Relaxed structures: BaSrF2Cl2

In BaSrF2Cl2, every Cl atom was replaced by Br or I. Each began in the structure of BaSrF2Cl2, and the atoms and the lattice relaxed within its symmetry.

BaSrF2Cl2 (R-3m), unstable to distortion according to a learned potential, relaxed in PBEsol (VASP):
{"group": "R-3m", "cell": {"a": 4.308, "c": 28.11}, "sites": [["Ba", "3a", 0, 0, 0], ["Cl", "6c", 0, 0, 0.3905], ["F", "6c", 0, 0, 0.1394], ["Sr", "3b", 0, 0, 0.5]]}

BaSrF2Br2 (R-3m), unstable to distortion according to a learned potential, relaxed in PBEsol (VASP):
{"group": "R-3m", "cell": {"a": 4.245, "c": 32.27}, "sites": [["Ba", "3a", 0, 0, 0], ["Br", "6c", 0, 0, 0.3928], ["F", "6c", 0, 0, 0.1432], ["Sr", "3b", 0, 0, 0.5]]}

BaSrF2Br2 (R-3m), held on the lattice of BaSrF2Cl2, relaxed in PBEsol (VASP):
{"group": "R-3m", "cell": {"a": 4.308, "c": 28.11}, "sites": [["Ba", "3a", 0, 0, 0], ["Br", "6c", 0, 0, 0.3946], ["F", "6c", 0, 0, 0.1402], ["Sr", "3b", 0, 0, 0.5]]}
